Relaxed structures: PbSn5Se6

Shear strain was applied to PbSn5Se6 between [001] and [010]. The strain is the decrease of the right angle between them, in hundredths of a radian. Indices refer to the conventional cell of the ordered crystal (C2/m). On the cubic axes of the simpler crystal in which Sn and Pb aren't told apart, [001] is of the type <211> and [010] is of the type <110>. Only the atoms relaxed in the strained cells.

PbSn5Se6 (C2/m), relaxed in rev-vdW-DF2 (VASP):
{"group": "C2/m", "cell": {"a": 7.398, "b": 12.809, "c": 7.396, "beta": 109.49}, "sites": [["Pb", "2a", 0, 0, 0], ["Se", "4i", 0.2453, 0.5, 0.251], ["Se", "8j", 0.2465, 0.331, 0.7468], ["Sn", "2d", 0, 0.5, 0.5], ["Sn", "4g", 0, 0.333, 0], ["Sn", "4h", 0, 0.1653, 0.5]]}

PbSn5Se6 (C2/m), relaxed in SOGGA11 (VASP):
{"group": "C2/m", "cell": {"a": 7.271, "b": 12.586, "c": 7.275, "beta": 109.5}, "sites": [["Pb", "2a", 0, 0, 0], ["Se", "4i", 0.243, 0.5, 0.2508], ["Se", "8j", 0.245, 0.3302, 0.7454], ["Sn", "2d", 0, 0.5, 0.5], ["Sn", "4g", 0, 0.3325, 0], ["Sn", "4h", 0, 0.164, 0.5]]}

PbSn5Se6 (C2/m), relaxed in HISS (our DFT code):
{"group": "C2/m", "cell": {"a": 7.37, "b": 12.754, "c": 7.37, "beta": 109.47}, "sites": [["Pb", "2a", 0, 0, 0], ["Se", "4i", 0.244, 0.5, 0.2495], ["Se", "8j", 0.2459, 0.3309, 0.7462], ["Sn", "2d", 0, 0.5, 0.5], ["Sn", "4g", 0, 0.3343, 0], ["Sn", "4h", 0, 0.1667, 0.5]]}

PbSn5Se6 (C2/m), +1.2% shear strain between [001] and [010], relaxed in r2SCAN (our DFT code):
{"group": "P-1", "cell": {"a": 7.387, "b": 7.399, "c": 7.403, "alpha": 70.52, "beta": 60.16, "gamma": 80.98}, "sites": [["Pb", "1a", 0, 0, 0], ["Se", "2i", 0.0001, 0.7496, 0.7444], ["Se", "2i", 0.3384, 0.7459, 0.0844], ["Se", "2i", 0.3385, 0.2532, 0.5764], ["Sn", "1g", 0, 0.5, 0.5], ["Sn", "2i", 0.3324, 0.5002, 0.8342], ["Sn", "2i", 0.3325, 0.0003, 0.3341]]}

PbSn5Se6 (C2/m), +1.2% shear strain between [001] and [010], relaxed in PBEsol (our DFT code):
{"group": "P-1", "cell": {"a": 7.301, "b": 7.315, "c": 7.317, "alpha": 70.5, "beta": 80.98, "gamma": 60.17}, "sites": [["Pb", "1a", 0, 0, 0], ["Se", "2i", 0.0001, 0.7447, 0.7489], ["Se", "2i", 0.3384, 0.0845, 0.7463], ["Se", "2i", 0.3385, 0.5767, 0.2534], ["Sn", "1g", 0, 0.5, 0.5], ["Sn", "2i", 0.3302, 0.835, 0.5], ["Sn", "2i", 0.3341, 0.3331, 0]]}

PbSn5Se6 (C2/m), +1.2% shear strain between [001] and [010], relaxed in r2SCAN+rVV10 (our DFT code):
{"group": "P-1", "cell": {"a": 7.344, "b": 7.359, "c": 7.36, "alpha": 70.52, "beta": 80.99, "gamma": 60.16}, "sites": [["Pb", "1a", 0, 0, 0], ["Se", "2i", 0.0001, 0.7444, 0.7494], ["Se", "2i", 0.3385, 0.0844, 0.746], ["Se", "2i", 0.3385, 0.5765, 0.2533], ["Sn", "1g", 0, 0.5, 0.5], ["Sn", "2i", 0.3314, 0.8345, 0.5001], ["Sn", "2i", 0.3331, 0.3336, 0.0002]]}

PbSn5Se6 (C2/m), +1.2% shear strain between [001] and [010], relaxed in HISS (our DFT code):
{"group": "P-1", "cell": {"a": 7.354, "b": 7.368, "c": 7.372, "alpha": 70.53, "beta": 60.15, "gamma": 80.99}, "sites": [["Pb", "1a", 0, 0, 0], ["Se", "2i", 0.0001, 0.7506, 0.7439], ["Se", "2i", 0.3382, 0.7453, 0.0842], ["Se", "2i", 0.3383, 0.253, 0.5759], ["Sn", "1g", 0, 0.5, 0.5], ["Sn", "2i", 0.3312, 0.0008, 0.335], ["Sn", "2i", 0.3337, 0.5005, 0.834]]}

PbSn5Se6 (C2/m), +1.2% shear strain between [001] and [010], relaxed in HSE06 (VASP):
{"group": "P-1", "cell": {"a": 7.368, "b": 7.382, "c": 7.384, "alpha": 70.5, "beta": 80.98, "gamma": 60.16}, "sites": [["Pb", "1a", 0, 0, 0], ["Se", "2i", 0.0001, 0.7446, 0.7495], ["Se", "2i", 0.3383, 0.0843, 0.7462], ["Se", "2i", 0.3384, 0.5767, 0.2531], ["Sn", "1g", 0, 0.5, 0.5], ["Sn", "2i", 0.3318, 0.8345, 0.5002], ["Sn", "2i", 0.3328, 0.3339, 0.0003]]}

PbSn5Se6 (C2/m), +2.4% shear strain between [001] and [010], relaxed in r2SCAN (our DFT code):
{"group": "P-1", "cell": {"a": 7.374, "b": 7.399, "c": 7.403, "alpha": 70.52, "beta": 60.33, "gamma": 81.57}, "sites": [["Pb", "1a", 0, 0, 0], ["Se", "2i", 0.0003, 0.7496, 0.7443], ["Se", "2i", 0.3384, 0.7455, 0.0839], ["Se", "2i", 0.3386, 0.2528, 0.5759], ["Sn", "1g", 0, 0.5, 0.5], ["Sn", "2i", 0.3323, 0.0006, 0.3345], ["Sn", "2i", 0.3325, 0.5004, 0.8345]]}

PbSn5Se6 (C2/m), +2.4% shear strain between [001] and [010], relaxed in PBEsol (our DFT code):
{"group": "P-1", "cell": {"a": 7.289, "b": 7.315, "c": 7.317, "alpha": 70.49, "beta": 81.56, "gamma": 60.34}, "sites": [["Pb", "1a", 0, 0, 0], ["Se", "2i", 0.0002, 0.7447, 0.7489], ["Se", "2i", 0.3384, 0.0844, 0.7462], ["Se", "2i", 0.3386, 0.5765, 0.2532], ["Sn", "1g", 0, 0.5, 0.5], ["Sn", "2i", 0.3302, 0.835, 0.5], ["Sn", "2i", 0.3341, 0.3331, 0.0001]]}

PbSn5Se6 (C2/m), +2.4% shear strain between [001] and [010], relaxed in r2SCAN+rVV10 (our DFT code):
{"group": "P-1", "cell": {"a": 7.332, "b": 7.359, "c": 7.361, "alpha": 70.52, "beta": 81.57, "gamma": 60.34}, "sites": [["Pb", "1a", 0, 0, 0], ["Se", "2i", 0.0003, 0.7444, 0.7494], ["Se", "2i", 0.3384, 0.0841, 0.7457], ["Se", "2i", 0.3386, 0.5761, 0.253], ["Sn", "1g", 0, 0.5, 0.5], ["Sn", "2i", 0.3314, 0.8348, 0.5002], ["Sn", "2i", 0.3331, 0.3338, 0.0004]]}

PbSn5Se6 (C2/m), +2.4% shear strain between [001] and [010], relaxed in HISS (our DFT code):
{"group": "P-1", "cell": {"a": 7.342, "b": 7.369, "c": 7.372, "alpha": 70.53, "beta": 60.32, "gamma": 81.57}, "sites": [["Pb", "1a", 0, 0, 0], ["Se", "2i", 0.0001, 0.751, 0.7436], ["Se", "2i", 0.3381, 0.744, 0.083], ["Se", "2i", 0.3383, 0.2518, 0.5746], ["Sn", "1g", 0, 0.5, 0.5], ["Sn", "2i", 0.3305, 0.0021, 0.3364], ["Sn", "2i", 0.3342, 0.5013, 0.8349]]}

PbSn5Se6 (C2/m), +2.4% shear strain between [001] and [010], relaxed in HSE06 (VASP):
{"group": "P-1", "cell": {"a": 7.355, "b": 7.382, "c": 7.384, "alpha": 70.5, "beta": 81.57, "gamma": 60.34}, "sites": [["Pb", "1a", 0, 0, 0], ["Se", "2i", 0.0002, 0.7446, 0.7495], ["Se", "2i", 0.3383, 0.0839, 0.7458], ["Se", "2i", 0.3384, 0.5763, 0.2527], ["Sn", "1g", 0, 0.5, 0.5], ["Sn", "2i", 0.3318, 0.8349, 0.5004], ["Sn", "2i", 0.3327, 0.3343, 0.0006]]}

PbSn5Se6 (C2/m), +3.6% shear strain between [001] and [010], relaxed in r2SCAN (our DFT code):
{"group": "P-1", "cell": {"a": 7.362, "b": 7.4, "c": 7.403, "alpha": 70.52, "beta": 60.5, "gamma": 82.16}, "sites": [["Pb", "1a", 0, 0, 0], ["Se", "2i", 0.0004, 0.7498, 0.7441], ["Se", "2i", 0.3384, 0.7445, 0.0831], ["Se", "2i", 0.3387, 0.252, 0.5749], ["Sn", "1g", 0, 0.5, 0.5], ["Sn", "2i", 0.332, 0.0015, 0.3354], ["Sn", "2i", 0.3327, 0.501, 0.8353]]}

PbSn5Se6 (C2/m), +3.6% shear strain between [001] and [010], relaxed in PBEsol (our DFT code):
{"group": "P-1", "cell": {"a": 7.277, "b": 7.315, "c": 7.318, "alpha": 70.49, "beta": 82.15, "gamma": 60.52}, "sites": [["Pb", "1a", 0, 0, 0], ["Se", "2i", 0.0004, 0.7446, 0.7489], ["Se", "2i", 0.3384, 0.0843, 0.7461], ["Se", "2i", 0.3386, 0.5764, 0.2531], ["Sn", "1g", 0, 0.5, 0.5], ["Sn", "2i", 0.3302, 0.8352, 0.5], ["Sn", "2i", 0.3341, 0.3333, 0.0001]]}

PbSn5Se6 (C2/m), +3.6% shear strain between [001] and [010], relaxed in rev-vdW-DF2 (VASP):
{"group": "P-1", "cell": {"a": 7.358, "b": 7.396, "c": 7.398, "alpha": 70.5, "beta": 82.16, "gamma": 60.52}, "sites": [["Pb", "1a", 0, 0, 0], ["Se", "2i", 0.0004, 0.7451, 0.749], ["Se", "2i", 0.3379, 0.0842, 0.7465], ["Se", "2i", 0.3383, 0.5769, 0.2529], ["Sn", "1g", 0, 0.5, 0.5], ["Sn", "2i", 0.3305, 0.835, 0.5], ["Sn", "2i", 0.334, 0.3333, 0.0001]]}

PbSn5Se6 (C2/m), +3.6% shear strain between [001] and [010], relaxed in SOGGA11 (VASP):
{"group": "P-1", "cell": {"a": 7.229, "b": 7.269, "c": 7.277, "alpha": 70.48, "beta": 82.15, "gamma": 60.51}, "sites": [["Pb", "1a", 0, 0, 0], ["Se", "2i", 0.0001, 0.7429, 0.7493], ["Se", "2i", 0.3395, 0.5751, 0.2543], ["Se", "2i", 0.3399, 0.0851, 0.7449], ["Sn", "1g", 0, 0.5, 0.5], ["Sn", "2i", 0.3278, 0.8359, 0.5001], ["Sn", "2i", 0.3351, 0.3326, 0.9998]]}

PbSn5Se6 (C2/m), +3.6% shear strain between [001] and [010], relaxed in r2SCAN+rVV10 (our DFT code):
{"group": "P-1", "cell": {"a": 7.32, "b": 7.359, "c": 7.361, "alpha": 70.51, "beta": 82.16, "gamma": 60.51}, "sites": [["Pb", "1a", 0, 0, 0], ["Se", "2i", 0.0004, 0.7443, 0.7494], ["Se", "2i", 0.3385, 0.0838, 0.7454], ["Se", "2i", 0.3387, 0.5758, 0.2527], ["Sn", "1g", 0, 0.5, 0.5], ["Sn", "2i", 0.3313, 0.8351, 0.5003], ["Sn", "2i", 0.3331, 0.3341, 0.0006]]}

PbSn5Se6 (C2/m), +3.6% shear strain between [001] and [010], relaxed in HISS (our DFT code):
{"group": "P-1", "cell": {"a": 7.33, "b": 7.369, "c": 7.373, "alpha": 70.53, "beta": 60.5, "gamma": 82.16}, "sites": [["Pb", "1a", 0, 0, 0], ["Se", "2i", 0.0018, 0.2484, 0.2559], ["Se", "2i", 0.336, 0.2487, 0.5715], ["Se", "2i", 0.3376, 0.7398, 0.0795], ["Sn", "1g", 0, 0.5, 0.5], ["Sn", "2i", 0.3289, 0.0068, 0.3403], ["Sn", "2i", 0.3366, 0.5031, 0.8386]]}

PbSn5Se6 (C2/m), +3.6% shear strain between [001] and [010], relaxed in HSE06 (VASP):
{"group": "P-1", "cell": {"a": 7.343, "b": 7.382, "c": 7.385, "alpha": 70.5, "beta": 82.16, "gamma": 60.51}, "sites": [["Pb", "1a", 0, 0, 0], ["Se", "2i", 0.0003, 0.7445, 0.7495], ["Se", "2i", 0.3383, 0.0835, 0.7454], ["Se", "2i", 0.3386, 0.5758, 0.2522], ["Sn", "1g", 0, 0.5, 0.5], ["Sn", "2i", 0.3317, 0.8353, 0.5007], ["Sn", "2i", 0.3326, 0.3347, 0.0011]]}
